Relaxed structures: Sr2NiWO6

A uniaxial stress strained Sr2NiWO6 along [001]. Positive strain is tensile. The atoms and the rest of the lattice relaxed, so that the only stress is the imposed one.

Sr2NiWO6 (I4/m), -2% uniaxial strain along [001], spin-polarized, relaxed in r2SCAN (VASP):
{"group": "I4/m", "cell": {"a": 5.592, "c": 7.801}, "sites": [["Ni", "2a", 0, 0, 0], ["O", "4e", 0, 0, 0.2555], ["O", "8h", 0.2118, 0.2718, 0.5], ["Sr", "4d", 0, 0.5, 0.25], ["W", "2b", 0, 0, 0.5]]}

Sr2NiWO6 (I4/m), -2% uniaxial strain along [001], spin-polarized, relaxed in PBEsol (VASP):
{"group": "I4/m", "cell": {"a": 5.555, "c": 7.755}, "sites": [["Ni", "2a", 0, 0, 0], ["O", "4e", 0, 0, 0.2542], ["O", "8h", 0.2095, 0.2766, 0.5], ["Sr", "4d", 0, 0.5, 0.25], ["W", "2b", 0, 0, 0.5]]}

Sr2NiWO6 (I4/m), -1% uniaxial strain along [001], spin-polarized, relaxed in r2SCAN (VASP):
{"group": "I4/m", "cell": {"a": 5.573, "c": 7.88}, "sites": [["Ni", "2a", 0, 0, 0], ["O", "4e", 0, 0, 0.2567], ["O", "8h", 0.2098, 0.2743, 0.5], ["Sr", "4d", 0, 0.5, 0.25], ["W", "2b", 0, 0, 0.5]]}

Sr2NiWO6 (I4/m), -1% uniaxial strain along [001], spin-polarized, relaxed in PBEsol (VASP):
{"group": "I4/m", "cell": {"a": 5.537, "c": 7.835}, "sites": [["Ni", "2a", 0, 0, 0], ["O", "4e", 0, 0, 0.2553], ["O", "8h", 0.2077, 0.2788, 0.5], ["Sr", "4d", 0, 0.5, 0.25], ["W", "2b", 0, 0, 0.5]]}

Sr2NiWO6 (I4/m), +1% uniaxial strain along [001], spin-polarized, relaxed in r2SCAN (VASP):
{"group": "I4/m", "cell": {"a": 5.536, "c": 8.039}, "sites": [["Ni", "2a", 0, 0, 0], ["O", "4e", 0, 0, 0.2593], ["O", "8h", 0.2062, 0.2789, 0.5], ["Sr", "4d", 0, 0.5, 0.25], ["W", "2b", 0, 0, 0.5]]}

Sr2NiWO6 (I4/m), +1% uniaxial strain along [001], spin-polarized, relaxed in PBEsol (VASP):
{"group": "I4/m", "cell": {"a": 5.499, "c": 7.993}, "sites": [["Ni", "2a", 0, 0, 0], ["O", "4e", 0, 0, 0.2579], ["O", "8h", 0.2045, 0.2831, 0.5], ["Sr", "4d", 0, 0.5, 0.25], ["W", "2b", 0, 0, 0.5]]}

Sr2NiWO6 (I4/m), +2% uniaxial strain along [001], spin-polarized, relaxed in r2SCAN (VASP):
{"group": "I4/m", "cell": {"a": 5.519, "c": 8.119}, "sites": [["Ni", "2a", 0, 0, 0], ["O", "4e", 0, 0, 0.2606], ["O", "8h", 0.2046, 0.2811, 0.5], ["Sr", "4d", 0, 0.5, 0.25], ["W", "2b", 0, 0, 0.5]]}

Sr2NiWO6 (I4/m), +2% uniaxial strain along [001], spin-polarized, relaxed in PBEsol (VASP):
{"group": "I4/m", "cell": {"a": 5.482, "c": 8.072}, "sites": [["Ni", "2a", 0, 0, 0], ["O", "4e", 0, 0, 0.2592], ["O", "8h", 0.203, 0.2851, 0.5], ["Sr", "4d", 0, 0.5, 0.25], ["W", "2b", 0, 0, 0.5]]}

Sr2NiWO6 (I4/m), +2% uniaxial strain along [001], other dimensions held, spin-polarized, relaxed in r2SCAN (VASP):
{"group": "I4/m", "cell": {"a": 5.554, "c": 8.119}, "sites": [["Ni", "2a", 0, 0, 0], ["O", "4e", 0, 0, 0.2606], ["O", "8h", 0.2052, 0.2791, 0.5], ["Sr", "4d", 0, 0.5, 0.25], ["W", "2b", 0, 0, 0.5]]}

Sr2NiWO6 (I4/m), +2% uniaxial strain along [001], other dimensions held, spin-polarized, relaxed in PBEsol (VASP):
{"group": "I4/m", "cell": {"a": 5.517, "c": 8.072}, "sites": [["Ni", "2a", 0, 0, 0], ["O", "4e", 0, 0, 0.2592], ["O", "8h", 0.2037, 0.283, 0.5], ["Sr", "4d", 0, 0.5, 0.25], ["W", "2b", 0, 0, 0.5]]}
